Relaxed structures: SnPb2Ge3

One point defect at a time was put into SnPb2Ge3: Pb vacancy; Ge-on-Sn antisite. The perfect cell has 30 atoms. Its lattice was held, and the atoms relaxed.

A neutral Pb vacancy in SnPb2Ge3 (I-4m2), 30-atom cell, relaxed in PBEsol:
29
Lattice="8.839 -4.4195 0 4.4195 8.839 0 -2.2098 6.6293 9.4023" pbc="T T T"
Sn 4.42 4.42 0
Sn 8.82 -4.287 0.109
Sn 4.439 -0.133 0.109
Sn 8.769 -0.066 0.104
Sn 8.909 4.486 0.104
Ge 4.358 2.177 1.518
Ge 4.481 6.662 1.518
Ge 8.839 2.21 1.551
Ge 8.253 -2.182 1.86
Ge 9.425 6.602 1.86
Pb 2.029 2.24 3.065
Pb 6.81 6.599 3.065
Pb 6.59 1.998 3.207
Pb 2.249 6.841 3.207
Ge 6.626 -0.823 4.168
Ge 11.052 5.243 4.168
Ge 6.682 4.348 4.744
Ge 2.157 4.491 4.744
Ge 6.629 8.839 4.731
Pb -0.234 4.411 6.179
Pb 9.073 4.428 6.179
Pb 9.012 8.746 6.163
Pb 4.246 8.932 6.163
Pb 4.42 4.42 6.349
Ge 0 6.629 7.918
Ge 8.784 6.579 7.924
Ge 4.38 6.722 7.898
Ge 8.879 10.956 7.898
Ge 4.474 11.099 7.924

A neutral Ge-on-Sn antisite in SnPb2Ge3 (I-4m2), 30-atom cell, relaxed in PBEsol:
{"group": "I-4", "cell": {"a": 9.882, "c": 18.805}, "sites": [["Ge", "2a", 0, 0, 0], ["Ge", "2d", 0, 0.5, 0.75], ["Ge", "4f", 0, 0.5, 0.0796], ["Ge", "8g", 0.095, 0.8118, 0.9242], ["Ge", "8g", 0.0969, 0.7979, 0.5802], ["Ge", "8g", 0.1029, 0.7987, 0.2512], ["Pb", "4e", 0, 0, 0.3347], ["Pb", "8g", 0.0968, 0.2972, 0.1641], ["Pb", "8g", 0.0976, 0.2981, 0.8359], ["Sn", "8g", 0.1052, 0.3004, 0.4997]]}
